Computed properties of Rh3Cu5 (I-4m2)

This crystal was modelled from Rh3Pt5 (I-4m2) by replacing Pt by Ir, then replacing Ir by Cu.

Method
The geometry is from PBEsol (VASP, 500 eV cutoff) under symmetry constraints. Single-point runs followed with r2SCAN (GPAW). Values from the machine-learned potential PET-OMat-S follow a separate relaxation.

Computing times, on virtual CPUs of a shared AMD EPYC server
Method | k-points | One run
PBEsol (VASP) | 10×10×10 | not given
r2SCAN (GPAW) | 10×10×10 | 17 min on 8 CPUs
rMS-RPBEl (VASP) | 10×10×10 | not given
PET-OMat-S | n/a | under 1 s on 1 CPU
PBEsol+DMFT (w2dynamics) | 10×10×10 | not given
One run is the wall time to compute the 8-atom cell from scratch, at fixed geometry with those k-points, plus any analysis of its bands, orbitals and charges, which differs between methods. DMFT's k-points and times are for primitive cells, which can have fewer atoms, and one run covers its bands and all the iterations of its loop.

The density of states is a broadened average over interpolated bands, and can be 20% or more from the value at the Fermi level itself.

Properties
Method | Formation energy (eV/atom) | Volume per atom (Å³) | Bulk modulus (GPa) | Density of states at E_F (states/eV per atom)
PBEsol | 0.074 | 12.29 | n/a | 1.04
PET-OMat-S | 0.063 | 12.78 | 169 | n/a
r2SCAN | n/a | n/a | n/a | 0.93

It has no band gap in PBEsol, and the states at the Fermi level are mainly Rh d and Cu d. Dynamical mean-field theory (PBEsol+DMFT in w2dynamics; U = 4.5 eV and J = 0.67 eV on Rh d) describes the paramagnet at 600 K. Such results depend on U and J. The paramagnet is a Fermi liquid. It has a mass enhancement of 1.2 and no large unscreened d moment.

Stability
At 0 K, PET-OMat-S finds no imaginary vibration in a supercell of 32 atoms. In PBEsol it is unstable against its elements.

Structure
data_Rh3Cu5
_symmetry_space_group_name_H-M 'I-4m2'
_symmetry_Int_Tables_number 119
_cell_length_a 3.651
_cell_length_b 3.651
_cell_length_c 14.748
_cell_angle_alpha 90
_cell_angle_beta 90
_cell_angle_gamma 90
loop_
_atom_site_label
_atom_site_fract_x
_atom_site_fract_y
_atom_site_fract_z
Rh1 0 0 0
Rh2 0 0.5 0.1256
Cu1 0 0 0.5
Cu2 0 0 0.2512
Cu3 0.5 0 0.1286